Crystal record: Pb4C3Ge (Amm2)

This crystal was built from Si4C3Ge (Amm2; itself made from SiC by substitution) by replacing Si by Pb.

Structure relaxed by PBEsol in the program VASP. Relaxed separately: the machine-learned potential MACE-MPA-0.

Computing times, on virtual CPUs of a shared server
Method | k-points | One run
PBEsol (VASP) | 10×6×6 | not given
MS2 (GPAW) | 10×6×6 | 8.6 min on 8 CPUs
MACE-MPA-0 | n/a | under 1 s on 1 CPU
One run is the wall time to compute the 8-atom cell from scratch, at fixed geometry with those k-points, plus any analysis of its bands, orbitals and charges, which differs between methods.

The density of states is a broadened average over interpolated bands, and can be 20% or more from the value at the Fermi level itself. The formation energy's elemental references include diamond-cubic C.

The crystal is orthorhombic (Amm2). Its primitive cell in POSCAR format:
Pb4C3Ge
1.0
3.8377 0 0
0 3.9766 5.6504
0 -3.9766 5.6504
C Pb Ge
3 4 1
Direct
0.5 0.9975 0.5018
0.5 0.5018 0.9975
0 0.5018 0.5018
0.5 0.3757 0.3757
0 0.4056 0.8601
0 0.8601 0.4056
0.5 0.8511 0.8511
0 0.0065 0.0065

Method | Formation energy (eV/atom) | Volume per atom (Å³) | Bulk modulus (GPa) | Density of states at E_F (states/eV per atom)
PBEsol | 1.310 | 21.56 | n/a | 0.19
MACE-MPA-0 | 1.199 | 21.81 | 67 | n/a

It has no band gap in PBEsol.

At 0 K, MACE-MPA-0 finds no imaginary vibration in a supercell of 64 atoms. In PBEsol it is unstable against its elements.